Orthorhombic HfTiOs2As2 from first principles

The starting structure is that of HfOsP (P-62m), with P replaced by As and half of the Hf replaced by Ti in one ordered arrangement.

The geometry is from LDA (VASP, 450 eV cutoff) under symmetry constraints. Single-point runs followed with r2SCAN (VASP). Values from the machine-learned potential PET-OMat-S follow a separate relaxation.

Computing times, on virtual CPUs of a shared server
Method | k-points | One run
LDA (VASP) | 4×6×6 | 3.8 min on 8 CPUs
r2SCAN (VASP) | 4×6×6 | 5.2 min on 16 CPUs
PET-OMat-S | n/a | under 1 s on 1 CPU
One run is the wall time to compute the 18-atom cell from scratch, at fixed geometry with those k-points, plus any analysis of its bands, orbitals and charges, which differs between methods.

The density of states is a broadened average over interpolated bands, and can be 20% or more from the value at the Fermi level itself. A review of the runs doubts the density of states, as the average over energy may be far from the value at the Fermi level itself, and can even change the other way.

The crystal is orthorhombic (Amm2). Its primitive cell in fractional coordinates:
a, b, c = 7.66, 6.442, 6.442 Å; α, β, γ = 120.13°, 90°, 90°
Ti 0 0.58 0.0001
Ti 0 0.0001 0.58
Ti 0.5 0.4247 0.4247
As 0.7538 0.6673 0.3331
As 0.7538 0.3331 0.6673
As 0 0.9744 0.9744
As 0.2462 0.6673 0.3331
As 0.2462 0.3331 0.6673
As 0.5 0.0251 0.0251
Hf 0 0.4127 0.4127
Hf 0.5 0.5822 0.0003
Hf 0.5 0.0003 0.5822
Os 0.7573 0.2476 0.9999
Os 0.7573 0.9999 0.2476
Os 0.7384 0.7522 0.7522
Os 0.2427 0.2476 0.9999
Os 0.2427 0.9999 0.2476
Os 0.2616 0.7522 0.7522

Method | Formation energy (eV/atom) | Volume per atom (Å³) | Bulk modulus (GPa) | Density of states within 0.4 eV of E_F (states/eV per atom)
LDA | −0.579 | 15.27 | n/a | 0.57
PET-OMat-S | −0.514 | 15.97 | 194 | n/a
r2SCAN | n/a | n/a | n/a | 0.51

It has no band gap in LDA, and the states at the Fermi level are mainly Os d and Ti d.

At 0 K, PET-OMat-S finds a vibration that is very soft or unstable.